Computed properties of Fe5In (P4/mmm)

Fe5In was modelled from Fe5Al (P4/mmm) by replacing Al by In.

How was it computed?
We optimised the atoms and lattice with plane-wave r2SCAN in VASP, keeping the symmetry. We then ran the hybrid HSE06 (VASP) and PBEsol+SOC (VASP) on the result. For comparison we relaxed it with PBEsol (GPAW).

Computing times, on virtual CPUs of a shared Intel Xeon server
Method | k-points | One run
r2SCAN (VASP) | 14×14×5 | not given
r2SCAN (GPAW) | 14×14×5 | 7 min on 8 CPUs
PBEsol (GPAW) | 14×14×5 | 2.2 min on 8 CPUs
PBEsol+SOC (VASP) | 14×14×5 | not given
LAK (VASP) | 14×14×5 | not given
mBEEF (VASP) | 14×14×5 | not given
HSE06 (VASP) | 12×12×4 | not given
PBEsol+DMFT (w2dynamics) | 18×18×6 | not given
One run is the wall time to compute the 6-atom cell from scratch, at fixed geometry with those k-points, plus any analysis of its bands, orbitals and charges, which differs between methods. HSE06 (VASP) takes its exact exchange from every second k-point along each axis. DMFT's k-points and times are for primitive cells, which can have fewer atoms, and one run covers its bands and all the iterations of its loop.

r2SCAN tends to overstate a metal's moments. HSE06 tends to make a metal's bands too wide and its moments too large, so a GGA is often nearer to measurement. The density of states is a broadened average over interpolated bands, and can be 20% or more from the value at the Fermi level itself. The spins were started parallel, and another order may lie lower.

Where are the atoms?
The crystal is tetragonal (P4/mmm). Its primitive cell in JSON:
{"lattice_angstrom": [[3.0152, 0.0, 0.0], [0.0, 3.0152, 0.0], [0.0, 0.0, 8.787]], "species": ["In", "Fe", "Fe", "Fe", "Fe", "Fe"], "fractional": [[0.5, 0.5, 0.5], [0.0, 0.0, 0.0], [0.0, 0.0, 0.2962], [0.0, 0.0, 0.7038], [0.5, 0.5, 0.1564], [0.5, 0.5, 0.8436]]}

What does the calculation predict?
Property | Method and value
Formation energy (eV/atom) | r2SCAN gives 0.079, PBEsol gives 0.102
Spin moment per atom (μB) | r2SCAN gives 2.24, HSE06 gives 2.40, PBEsol gives 1.83, PBEsol+SOC gives 2.02
Volume per atom (Å³) | r2SCAN gives 13.31, PBEsol gives 12.50
Density of states at E_F (states/eV per atom) | r2SCAN gives 0.67, HSE06 gives 0.38, PBEsol gives 1.13, PBEsol+SOC gives 0.91

It has no band gap in r2SCAN, and the states at the Fermi level are mainly Fe d. It has none in HSE06 either. Dynamical mean-field theory (PBEsol+DMFT in w2dynamics; U = 6.6 eV and J = 0.82 eV on Fe d) describes the paramagnet at 600 K. Such results depend on U and J. The paramagnet is a bad metal, in which d electrons of Fe scatter too strongly to form quasiparticles, so it has no mass enhancement. It has unscreened d moments of up to 2.1 μB.

What is known of its stability?
At 0 K, the machine-learned potential MACE-MPA-0 finds no imaginary vibration in a supercell of 24 atoms. In r2SCAN it is unstable against its elements.